Relaxed structures: GdCu4In

In GdCu4In, one Gd atom in 4 was replaced by Ca or Hf. All runs used one cell of 24 atoms, in which the atoms and the lattice relaxed.

Ca substituting for Gd in GdCu4In (F-43m), 1 in 4, spin-polarized, relaxed in PBEsol (VASP):
{"group": "P-43m", "cell": {"a": 7.156}, "sites": [["Ca", "1a", 0, 0, 0], ["Cu", "4e", 0.3756, 0.3756, 0.3756], ["Cu", "12i", 0.1251, 0.1251, 0.3767], ["Gd", "3c", 0, 0.5, 0.5], ["In", "4e", 0.2477, 0.2477, 0.7523]]}

Ca substituting for Gd in GdCu4In (F-43m), 1 in 4, spin-polarized, relaxed in r2SCAN (VASP):
{"group": "P-43m", "cell": {"a": 7.207}, "sites": [["Ca", "1a", 0, 0, 0], ["Cu", "4e", 0.3758, 0.3758, 0.3758], ["Cu", "12i", 0.1251, 0.1251, 0.3768], ["Gd", "3c", 0, 0.5, 0.5], ["In", "4e", 0.2475, 0.2475, 0.7525]]}

Hf substituting for Gd in GdCu4In (F-43m), 1 in 4, spin-polarized, relaxed in PBEsol (VASP):
{"group": "P-43m", "cell": {"a": 7.116}, "sites": [["Cu", "4e", 0.3748, 0.3748, 0.3748], ["Cu", "12i", 0.1217, 0.1217, 0.3695], ["Gd", "3c", 0, 0.5, 0.5], ["Hf", "1a", 0, 0, 0], ["In", "4e", 0.2454, 0.2454, 0.7546]]}

Hf substituting for Gd in GdCu4In (F-43m), 1 in 4, spin-polarized, relaxed in r2SCAN (VASP):
{"group": "P-43m", "cell": {"a": 7.161}, "sites": [["Cu", "4e", 0.3746, 0.3746, 0.3746], ["Cu", "12i", 0.1214, 0.1214, 0.3689], ["Gd", "3c", 0, 0.5, 0.5], ["Hf", "1a", 0, 0, 0], ["In", "4e", 0.2453, 0.2453, 0.7547]]}
